Computed properties of Mo2RhIr (P-6m2)

Mo2RhIr was built from Mo2RuIr (P-6m2; itself made from Ru by substitution) by replacing Ru by Rh.

PBEsol: plane-wave DFT, gave the structure
PET-MAD-S 1.6: machine-learned potential, relaxed for itself

Computing times, on virtual CPUs of a shared Intel Xeon (Granite Rapids) server
Method | k-points | One run
PBEsol | 17×17×5 | 34 s on 1 CPU
PET-MAD-S 1.6 | n/a | under 1 s on 1 CPU
One run is the wall time to compute the 4-atom cell from scratch, at fixed geometry with those k-points, plus any analysis of its bands, orbitals and charges, which differs between methods.

The plasma energy is the unscreened one, from the bands' slopes on the Fermi surface, which was sampled on a fine grid of its own, and not on the k-mesh. It is not the plasmon's energy, which is shifted by transitions between bands. Among metals that have been measured, Drude fits to optical data mostly come within 10% of such values for simple and noble metals. They are up to about 40% lower for transition metals and their compounds, and lower still for strongly correlated ones. The mean over directions is a root mean square. Spin-orbit coupling can matter with Ir: in tests on metals with 5d elements, it lowered the plasma energy by 5% typically and 17% at most. The resistivity is only the part that phonons cause in a perfect, ordered crystal, by the Boltzmann equation with harmonic phonons and no thermal expansion. In tests, half of 39 compounds measured 1.2 to 2 times PBEsol's, in part from their defects. A third measured more, carbides often several times as much, and a few somewhat less. Spin-orbit coupling is left out, and can matter with Ir: in tests with Ta, W, Re, Ir and Pt, leaving it out put the resistivity 4 to 36% low. The mean over directions is the inverse of the mean conductivity, and is near a polycrystal's value.

data_Mo2RhIr
_symmetry_space_group_name_H-M 'P-6m2'
_symmetry_Int_Tables_number 187
_cell_length_a 2.749
_cell_length_b 2.749
_cell_length_c 8.815
_cell_angle_alpha 90
_cell_angle_beta 90
_cell_angle_gamma 120
loop_
_atom_site_label
_atom_site_fract_x
_atom_site_fract_y
_atom_site_fract_z
Mo1 0 0 0.2513
Rh1 0.6667 0.3333 0.5
Ir1 0.6667 0.3333 0

Method | Formation energy (eV/atom) | Volume per atom (Å³) | Resistivity from phonons at 300 K (mean over directions), in μΩ cm | Drude plasma energy (mean over directions), in eV
PBEsol | −0.164 | 14.42 | 11.9 | 7.04
PET-MAD-S 1.6 | −0.144 | 14.73 | n/a | n/a

It has no band gap in PBEsol, and the states at the Fermi level are mainly Mo d and Rh d.

At 0 K, PBEsol finds no imaginary vibration in a supercell of 128 atoms.